Relaxed structures: CdS

The amount of N in CdS was varied, by putting it in place of one S atom (site 3 of 7) in cells of 42 and 14 atoms. In each cell the atoms and the lattice relaxed.

CdS (R3m), relaxed in rSCAN (VASP):
{"group": "R3m", "cell": {"a": 4.162, "c": 71.194}, "sites": [["Cd", "3a", 0, 0, 0.0001], ["Cd", "3a", 0, 0, 0.0953], ["Cd", "3a", 0, 0, 0.1905], ["Cd", "3a", 0, 0, 0.2858], ["Cd", "3a", 0, 0, 0.4762], ["Cd", "3a", 0, 0, 0.5714], ["Cd", "3a", 0, 0, 0.7143], ["S", "3a", 0, 0, 0.0595], ["S", "3a", 0, 0, 0.1547], ["S", "3a", 0, 0, 0.25], ["S", "3a", 0, 0, 0.4404], ["S", "3a", 0, 0, 0.5356], ["S", "3a", 0, 0, 0.6785], ["S", "3a", 0, 0, 0.9643]]}

CdS (R3m), relaxed in LDA (CP2K):
{"group": "R3m", "cell": {"a": 4.103, "c": 70.335}, "sites": [["Cd", "3a", 0, 0, 0.2857], ["Cd", "3a", 0, 0, 0.4285], ["Cd", "3a", 0, 0, 0.5238], ["Cd", "3a", 0, 0, 0.7142], ["Cd", "3a", 0, 0, 0.8095], ["Cd", "3a", 0, 0, 0.9047], ["Cd", "3a", 0, 0, 0], ["S", "3a", 0, 0, 0.0357], ["S", "3a", 0, 0, 0.3215], ["S", "3a", 0, 0, 0.4643], ["S", "3a", 0, 0, 0.5596], ["S", "3a", 0, 0, 0.75], ["S", "3a", 0, 0, 0.8453], ["S", "3a", 0, 0, 0.9405]]}

N substituting for S (site 3 of 7) in CdS (R3m), 4.76% N, spin-polarized, relaxed in PBE (Quantum ESPRESSO):
42
Lattice="6.2564 3.6127 -0.0005 -6.256 3.6119 0.001 -2.0881 1.2056 23.7855" pbc="T T T"
Cd -6.257 3.612 0.041
Cd -2.083 3.614 0.041
Cd 2.085 3.61 0.04
S -6.266 3.618 2.604
S -2.074 3.618 2.604
S 2.086 3.6 2.603
Cd -2.1 1.213 3.486
Cd -4.17 4.798 3.489
Cd 0.016 4.825 3.488
S -2.118 1.223 6.042
S -4.169 4.776 6.044
S 0.036 4.835 6.044
Cd 0.001 2.407 6.873
Cd -2.084 6.02 6.873
Cd -4.168 2.406 7.132
N -4.173 2.41 9.343
S -0.002 2.41 9.422
S -2.087 6.022 9.423
Cd -2.348 1.356 10.034
Cd -4.173 4.515 10.035
Cd 0.26 4.969 10.035
S -2.119 1.223 12.643
S -4.173 4.783 12.644
S 0.028 4.836 12.644
Cd -0.003 2.41 13.442
Cd -2.088 6.022 13.442
Cd -4.174 2.41 13.584
S -0.003 2.41 16.044
S -2.088 6.022 16.045
S -4.173 2.409 16.139
Cd -2.067 1.193 16.936
Cd -4.173 4.841 16.936
Cd -0.023 4.807 16.935
S -2.083 1.203 19.511
S -4.174 4.822 19.511
S -0.006 4.816 19.511
Cd -6.255 3.611 20.388
Cd -2.09 3.612 20.382
Cd 2.083 3.617 20.382
S 2.083 3.615 22.95
S -6.258 3.613 22.957
S -2.088 3.613 22.95

N substituting for S (site 3 of 7) in CdS (R3m), 4.76% N, spin-polarized, relaxed in LDA (CP2K):
42
Lattice="6.1057 3.5255 0 -6.1054 3.525 0 -2.0351 1.175 23.2899" pbc="T T T"
Cd -6.107 3.526 0.047
Cd -2.033 3.527 0.048
Cd 2.034 3.522 0.048
S -6.116 3.531 2.548
S -2.023 3.532 2.548
S 2.036 3.511 2.548
Cd -2.051 1.184 3.424
Cd -4.07 4.681 3.425
Cd 0.017 4.709 3.425
S -2.07 1.195 5.918
S -4.068 4.656 5.92
S 0.039 4.721 5.92
Cd 0.002 2.349 6.742
Cd -2.033 5.874 6.742
Cd -4.068 2.348 6.998
N -4.071 2.35 9.146
S -0.001 2.351 9.238
S -2.036 5.876 9.238
Cd -2.295 1.325 9.819
Cd -4.071 4.401 9.819
Cd 0.259 4.851 9.819
S -2.067 1.193 12.369
S -4.07 4.663 12.369
S 0.032 4.719 12.369
Cd 0 2.35 13.153
Cd -2.035 5.875 13.153
Cd -4.07 2.35 13.306
S -0.001 2.351 15.696
S -2.037 5.876 15.696
S -4.071 2.35 15.805
Cd -2.012 1.162 16.583
Cd -4.072 4.728 16.583
Cd -0.024 4.688 16.583
S -2.029 1.172 19.096
S -4.072 4.706 19.096
S -0.005 4.699 19.096
Cd -6.102 3.523 19.965
Cd -2.039 3.523 19.958
Cd 2.035 3.53 19.958
S -6.104 3.524 22.474
S -2.036 3.525 22.466
S 2.035 3.527 22.466

N substituting for S (site 3 of 7) in CdS (R3m), 14.3% N, spin-polarized, relaxed in PBE (Quantum ESPRESSO):
14
Lattice="-2.0591 3.5665 0 2.0591 3.5665 0 -2.0591 -1.1888 -23.6578" pbc="T T T"
Cd 0 2.378 -23.555
S 0 2.378 -20.993
Cd -2.059 3.567 -20.073
S -2.059 3.567 -17.52
Cd -2.059 1.189 -16.539
N -2.059 1.189 -14.326
Cd -2.059 3.567 -13.833
S -2.059 3.567 -11.231
Cd 0 4.755 -10.344
S 0 4.755 -7.768
Cd -2.059 3.567 -6.859
S -2.059 3.567 -4.292
Cd 0 2.378 -3.376
S 0 2.378 -0.811

N substituting for S (site 3 of 7) in CdS (R3m), 14.3% N, spin-polarized, relaxed in rSCAN (VASP):
14
Lattice="-2.0385 3.5307 0 2.0385 3.5307 0 -2.0385 -1.1769 -23.4777" pbc="T T T"
Cd 0 2.354 -23.373
S 0 2.354 -20.837
Cd -2.038 3.531 -19.917
S -2.038 3.531 -17.389
Cd -2.038 1.177 -16.416
N -2.038 1.177 -14.217
Cd -2.038 3.531 -13.712
S -2.038 3.531 -11.148
Cd 0 4.708 -10.26
S 0 4.708 -7.714
Cd -2.038 3.531 -6.805
S -2.038 3.531 -4.265
Cd 0 2.354 -3.349
S 0 2.354 -0.81

N substituting for S (site 3 of 7) in CdS (R3m), 14.3% N, spin-polarized, relaxed in LDA (CP2K):
14
Lattice="-1.9993 3.4629 0 1.9993 3.4629 0 -1.9993 -1.1543 -23.2626" pbc="T T T"
Cd 0 2.309 -23.142
S 0 2.309 -20.65
Cd -1.999 3.463 -19.708
S -1.999 3.463 -17.225
Cd -1.999 1.154 -16.204
N -1.999 1.154 -14.05
Cd -1.999 3.463 -13.641
S -1.999 3.463 -11.074
Cd 0 4.617 -10.184
S 0 4.617 -7.665
Cd -1.999 3.463 -6.744
S -1.999 3.463 -4.242
Cd 0 2.309 -3.312
S 0 2.309 -0.813
